Relaxed structures: PtNiAl3

In PtNiAl3, a fraction x of the Ni atoms was replaced by Co. Every composition used one cell of 10 atoms with 2 of these sites, and the atoms and the lattice relaxed.

PtNiAl3 (P21/m), relaxed in PBEsol (VASP):
{"group": "P2_1/m", "cell": {"a": 5.048, "b": 4.115, "c": 7.1, "beta": 90.06}, "sites": [["Al", "2e", 0.0017, 0.25, 0.2629], ["Al", "2e", 0.3523, 0.75, 0.0936], ["Al", "2e", 0.3527, 0.25, 0.5722], ["Ni", "2e", 0.1495, 0.75, 0.418], ["Pt", "2e", 0.1603, 0.25, 0.9122]]}

PtNiAl3 (P21/m), relaxed in SG4 (VASP):
{"group": "P2_1/m", "cell": {"a": 5.046, "b": 4.114, "c": 7.096, "beta": 90.06}, "sites": [["Al", "2e", 0.0016, 0.25, 0.2627], ["Al", "2e", 0.3531, 0.75, 0.0933], ["Al", "2e", 0.3532, 0.25, 0.5724], ["Ni", "2e", 0.1484, 0.75, 0.4179], ["Pt", "2e", 0.159, 0.25, 0.9123]]}

Pt2CoNiAl6 (Pm), relaxed in PBEsol (VASP):
{"group": "Pm", "cell": {"a": 5.048, "b": 4.092, "c": 7.105, "beta": 90.15}, "sites": [["Al", "1a", 0.3531, 0, 0.9041], ["Al", "1a", 0.6502, 0, 0.5686], ["Al", "1a", 0.9896, 0, 0.2645], ["Al", "1b", 0.3561, 0.5, 0.4288], ["Al", "1b", 0.6483, 0.5, 0.1003], ["Al", "1b", 0.9962, 0.5, 0.7347], ["Co", "1b", 0.8544, 0.5, 0.4174], ["Ni", "1a", 0.151, 0, 0.5823], ["Pt", "1a", 0.8394, 0, 0.9124], ["Pt", "1b", 0.1617, 0.5, 0.0868]]}

Pt2CoNiAl6 (Pm), relaxed in SG4 (VASP):
{"group": "Pm", "cell": {"a": 5.045, "b": 4.092, "c": 7.101, "beta": 90.14}, "sites": [["Al", "1a", 0.3541, 0, 0.9044], ["Al", "1a", 0.6497, 0, 0.5688], ["Al", "1a", 0.9899, 0, 0.2642], ["Al", "1b", 0.3565, 0.5, 0.4287], ["Al", "1b", 0.6474, 0.5, 0.0999], ["Al", "1b", 0.9961, 0.5, 0.735], ["Co", "1b", 0.8553, 0.5, 0.4173], ["Ni", "1a", 0.1498, 0, 0.5824], ["Pt", "1a", 0.8408, 0, 0.9125], ["Pt", "1b", 0.1604, 0.5, 0.0867]]}

PtCoAl3 (P21/m), relaxed in PBEsol (VASP):
{"group": "P2_1/m", "cell": {"a": 5.043, "b": 4.079, "c": 7.11, "beta": 90.05}, "sites": [["Al", "2e", 0.0058, 0.75, 0.7338], ["Al", "2e", 0.3528, 0.25, 0.8979], ["Al", "2e", 0.3537, 0.75, 0.4315], ["Co", "2e", 0.147, 0.25, 0.5825], ["Pt", "2e", 0.1615, 0.75, 0.0864]]}

PtCoAl3 (P21/m), relaxed in SG4 (VASP):
{"group": "P2_1/m", "cell": {"a": 5.039, "b": 4.079, "c": 7.106, "beta": 90.05}, "sites": [["Al", "2e", 0.0057, 0.75, 0.7341], ["Al", "2e", 0.3537, 0.25, 0.8983], ["Al", "2e", 0.3542, 0.75, 0.4314], ["Co", "2e", 0.146, 0.25, 0.5826], ["Pt", "2e", 0.1601, 0.75, 0.0863]]}
